Rb2NaFeSi2 (Ibam)

The starting structure is that of K2NaGaP2 (Ibam), with Ga replaced by Fe, P replaced by Si, and K replaced by Rb.

Method
VASP relaxed the atoms and the lattice in PBE, with PBE PAW potentials (Na_pv, Si, Fe_pv, Rb_sv), a 520 eV cutoff, Gaussian smearing of 0.1 eV and 5×5×5 k-points along the computed cell's own vectors. The spins are collinear and spin–orbit coupling is left out, so no moment has an orbital part. An atom's moment is the part within a sphere round it, so the atoms' moments needn't add up to the cell's.

Computing times, on virtual CPUs of a shared Intel Xeon server
Method | k-points | Work | Runs | Total CPU time
PBE (VASP) | 5×5×5 | 1 cell of 12 atoms, relaxed | 11 | 9.8 h
A total includes any relaxation, mostly from another method's geometry, and further runs for band edges, spin states, other properties or references, whose cells and meshes can differ.

The atoms moved far, or the cell changed much in shape, as it relaxed. So its bonds may not be those of the starting structure. The PBE formation energy is against the pure elements, each relaxed by the same method, and has no fitted corrections. In a test on known compounds, such values lay typically 0.05 eV per atom from measured enthalpies, and over 0.18 in one case of ten.

Results
Property | Method and value
Net spin moment of the 12-atom cell | PBE gives 0.00 μB
Formation energy | PBE gives 0.099 eV/atom
Volume | PBE gives 35.23 Å³ per atom

In PBE the state given has no atom with a moment of 0.1 μB or more, and no gap or one of under 0.1 eV. Its spins started with sizes of 3 μB on Fe. The crystal was first relaxed from a start with parallel spins, and two other patterns of signs were then tried at that geometry. Both ended with much the same moments as the first. An order that wasn't tried may lie lower. The relaxation kept the symmetry of the atoms and their starting spins. Any distortions of under 0.02 Å were then averaged out.

As the formation energy is positive, the crystal is unstable against its elements in this method.

Structure
The crystal is orthorhombic, Ibam (No. 72), with a = 6.399 Å, b = 23.276 Å, c = 5.677 Å. These and the sites are of the conventional cell, and the computed one has 12 atoms.

Element | Site | Position | Spin moment in PBE (μB)
Na | 4a | 0, 0, 1/4 | 0.00
Si | 8j | 0.3460, 0.0604, 0 | 0.00
Fe | 4b | 0, 1/2, 1/4 | 0.00
Rb | 8j | 0.2662, 0.3489, 0 | 0.00